Relaxed structures: YIrSi3

In YIrSi3, every Y atom was replaced by Sc, La, Gd or Lu. Each began in the structure of YIrSi3, and the atoms and the lattice relaxed within its symmetry.

YIrSi3 (I4mm), relaxed in optB86b-vdW+U (VASP):
{"group": "I4mm", "cell": {"a": 4.187, "c": 9.774}, "sites": [["Ir", "2a", 0, 0, 0.6534], ["Si", "2a", 0, 0, 0.4154], ["Si", "4b", 0, 0.5, 0.2665], ["Y", "2a", 0, 0, 0.0005]]}

YIrSi3 (I4mm), relaxed in OFR2 (VASP):
{"group": "I4mm", "cell": {"a": 4.169, "c": 9.748}, "sites": [["Ir", "2a", 0, 0, 0.6537], ["Si", "2a", 0, 0, 0.4159], ["Si", "4b", 0, 0.5, 0.2664], ["Y", "2a", 0, 0, 0.9999]]}

YIrSi3 (I4mm), relaxed in rev-vdW-DF2 (CP2K):
{"group": "I4mm", "cell": {"a": 4.199, "c": 9.765}, "sites": [["Ir", "2a", 0, 0, 0.6539], ["Si", "2a", 0, 0, 0.4156], ["Si", "4b", 0, 0.5, 0.2661], ["Y", "2a", 0, 0, 0.0005]]}

ScIrSi3 (I4mm), relaxed in optB86b-vdW+U (VASP):
{"group": "I4mm", "cell": {"a": 4.086, "c": 9.793}, "sites": [["Ir", "2a", 0, 0, 0.6513], ["Sc", "2a", 0, 0, 0.9955], ["Si", "2a", 0, 0, 0.4176], ["Si", "4b", 0, 0.5, 0.269]]}

ScIrSi3 (I4mm), relaxed in OFR2 (VASP):
{"group": "I4mm", "cell": {"a": 4.066, "c": 9.766}, "sites": [["Ir", "2a", 0, 0, 0.6514], ["Sc", "2a", 0, 0, 0.9951], ["Si", "2a", 0, 0, 0.4179], ["Si", "4b", 0, 0.5, 0.2689]]}

ScIrSi3 (I4mm), relaxed in HSE06 (our DFT code):
{"group": "I4mm", "cell": {"a": 4.052, "c": 9.8}, "sites": [["Ir", "2a", 0, 0, 0.6516], ["Sc", "2a", 0, 0, 0.9949], ["Si", "2a", 0, 0, 0.4195], ["Si", "4b", 0, 0.5, 0.2681]]}

LaIrSi3 (I4mm), relaxed in optB86b-vdW+U (VASP):
{"group": "I4mm", "cell": {"a": 4.291, "c": 9.855}, "sites": [["Ir", "2a", 0, 0, 0.6561], ["La", "2a", 0, 0, 0.0021], ["Si", "2a", 0, 0, 0.4143], ["Si", "4b", 0, 0.5, 0.2649]]}

LaIrSi3 (I4mm), relaxed in OFR2 (VASP):
{"group": "I4mm", "cell": {"a": 4.274, "c": 9.827}, "sites": [["Ir", "2a", 0, 0, 0.6565], ["La", "2a", 0, 0, 0.0015], ["Si", "2a", 0, 0, 0.4149], ["Si", "4b", 0, 0.5, 0.2647]]}

LaIrSi3 (I4mm), relaxed in HSE06 (our DFT code):
{"group": "I4mm", "cell": {"a": 4.266, "c": 9.857}, "sites": [["Ir", "2a", 0, 0, 0.657], ["La", "2a", 0, 0, 0.9999], ["Si", "2a", 0, 0, 0.4164], ["Si", "4b", 0, 0.5, 0.2645]]}

GdIrSi3 (I4mm), spin-polarized, relaxed in optB86b-vdW+U (VASP):
{"group": "I4mm", "cell": {"a": 4.208, "c": 9.782}, "sites": [["Gd", "2a", 0, 0, 0.0007], ["Ir", "2a", 0, 0, 0.6541], ["Si", "2a", 0, 0, 0.4152], ["Si", "4b", 0, 0.5, 0.2662]]}

GdIrSi3 (I4mm), spin-polarized, relaxed in r2SCAN (VASP):
{"group": "I4mm", "cell": {"a": 4.192, "c": 9.797}, "sites": [["Gd", "2a", 0, 0, 0.9994], ["Ir", "2a", 0, 0, 0.6544], ["Si", "2a", 0, 0, 0.4161], ["Si", "4b", 0, 0.5, 0.2662]]}

GdIrSi3 (I4mm), spin-polarized, relaxed in HSE06 (our DFT code):
{"group": "I4mm", "cell": {"a": 4.181, "c": 9.786}, "sites": [["Gd", "2a", 0, 0, 0.9984], ["Ir", "2a", 0, 0, 0.6551], ["Si", "2a", 0, 0, 0.4175], ["Si", "4b", 0, 0.5, 0.2657]]}

LuIrSi3 (I4mm), relaxed in optB86b-vdW+U (VASP):
{"group": "I4mm", "cell": {"a": 4.143, "c": 9.762}, "sites": [["Ir", "2a", 0, 0, 0.6515], ["Lu", "2a", 0, 0, 0.0006], ["Si", "2a", 0, 0, 0.4151], ["Si", "4b", 0, 0.5, 0.2675]]}

LuIrSi3 (I4mm), relaxed in OFR2 (VASP):
{"group": "I4mm", "cell": {"a": 4.121, "c": 9.736}, "sites": [["Ir", "2a", 0, 0, 0.6519], ["Lu", "2a", 0, 0, 0.9995], ["Si", "2a", 0, 0, 0.4158], ["Si", "4b", 0, 0.5, 0.2676]]}

LuIrSi3 (I4mm), relaxed in HSE06 (our DFT code):
{"group": "I4mm", "cell": {"a": 4.122, "c": 9.775}, "sites": [["Ir", "2a", 0, 0, 0.6527], ["Lu", "2a", 0, 0, 0.999], ["Si", "2a", 0, 0, 0.4175], ["Si", "4b", 0, 0.5, 0.2665]]}

LuIrSi3 (I4mm), relaxed in rev-vdW-DF2 (CP2K):
{"group": "I4mm", "cell": {"a": 4.148, "c": 9.747}, "sites": [["Ir", "2a", 0, 0, 0.6518], ["Lu", "2a", 0, 0, 0.0011], ["Si", "2a", 0, 0, 0.4151], ["Si", "4b", 0, 0.5, 0.2671]]}

ScIrSi3 (I4mm), held on the lattice of YIrSi3, relaxed in optB86b-vdW+U (VASP):
{"group": "I4mm", "cell": {"a": 4.187, "c": 9.774}, "sites": [["Ir", "2a", 0, 0, 0.6544], ["Sc", "2a", 0, 0, 0.9943], ["Si", "2a", 0, 0, 0.4179], ["Si", "4b", 0, 0.5, 0.2678]]}

ScIrSi3 (I4mm), held on the lattice of YIrSi3, relaxed in OFR2 (VASP):
{"group": "I4mm", "cell": {"a": 4.169, "c": 9.748}, "sites": [["Ir", "2a", 0, 0, 0.6547], ["Sc", "2a", 0, 0, 0.9936], ["Si", "2a", 0, 0, 0.4184], ["Si", "4b", 0, 0.5, 0.2678]]}

ScIrSi3 (I4mm), held on the lattice of YIrSi3, relaxed in HSE06 (our DFT code):
{"group": "I4mm", "cell": {"a": 4.16, "c": 9.78}, "sites": [["Ir", "2a", 0, 0, 0.6553], ["Sc", "2a", 0, 0, 0.9926], ["Si", "2a", 0, 0, 0.4202], ["Si", "4b", 0, 0.5, 0.2671]]}
